Crystal record: YHfFe2CGe2 (Cm)

YHfFe2CGe2 was modelled from YScFe2CGe2 (Cm) by replacing Sc by Hf.

Method
The geometry is from r2SCAN (VASP, 520 eV cutoff) under symmetry constraints. Values from PBEsol (VASP) and the machine-learned potential PET-OMat-S follow a separate relaxation.

Computing times, on virtual CPUs of a shared AMD EPYC server
Method | k-points | One run
r2SCAN (VASP) | 12×12×8 | not given
r2SCAN (GPAW) | 12×12×8 | 12 min on 8 CPUs
PBEsol (VASP) | 12×12×8 | not given
mBEEF (VASP) | 12×12×8 | not given
PET-OMat-S | n/a | under 1 s on 1 CPU
PBEsol+DMFT (w2dynamics) | 10×10×10 | not given
One run is the wall time to compute the 7-atom cell from scratch, at fixed geometry with those k-points, plus any analysis of its bands, orbitals and charges, which differs between methods. DMFT's k-points and times are for primitive cells, which can have fewer atoms, and one run covers its bands and all the iterations of its loop.

The properties listed below are for a state with no moment on Fe. The formation energy's elemental references include diamond-cubic C. The density of states is a broadened average over interpolated bands, and can be 20% or more from the value at the Fermi level itself.

Structure
The crystal is monoclinic (Cm). Its primitive cell in JSON:
{"lattice_angstrom": [[5.1981, -1.9055, 0.0224], [5.1981, 1.9055, 0.0224], [-4.0501, 0.0, 5.2278]], "species": ["C", "Hf", "Fe", "Fe", "Ge", "Ge", "Y"], "fractional": [[0.5648, 0.5648, 0.31], [0.114, 0.114, 0.5712], [0.3623, 0.3623, 0.2032], [0.7574, 0.7574, 0.3772], [0.3979, 0.3979, 0.5886], [0.7158, 0.7158, 0.9791], [0.0002, 0.0002, 0.9991]]}

Properties
Property | Method and value
Formation energy (eV/atom) | r2SCAN gives −0.459, PBEsol gives −0.621, PET-OMat-S gives −0.540
Volume per atom (Å³) | r2SCAN gives 14.84, PBEsol gives 14.57, PET-OMat-S gives 15.05
Bulk modulus (GPa) | PET-OMat-S gives 140
Density of states at E_F (states/eV per atom) | r2SCAN gives 0.46, PBEsol gives 0.51

It has no band gap in r2SCAN, and the states at the Fermi level are mainly Fe d. Dynamical mean-field theory (PBEsol+DMFT in w2dynamics; U = 6.6 eV and J = 0.82 eV on Fe d) describes the paramagnet at 600 K. Such results depend on U and J. The paramagnet is a Fermi liquid. It has a mass enhancement of 1.2 and no large unscreened d moment.

Stability
At 0 K, PET-OMat-S finds no imaginary vibration in a supercell of 56 atoms.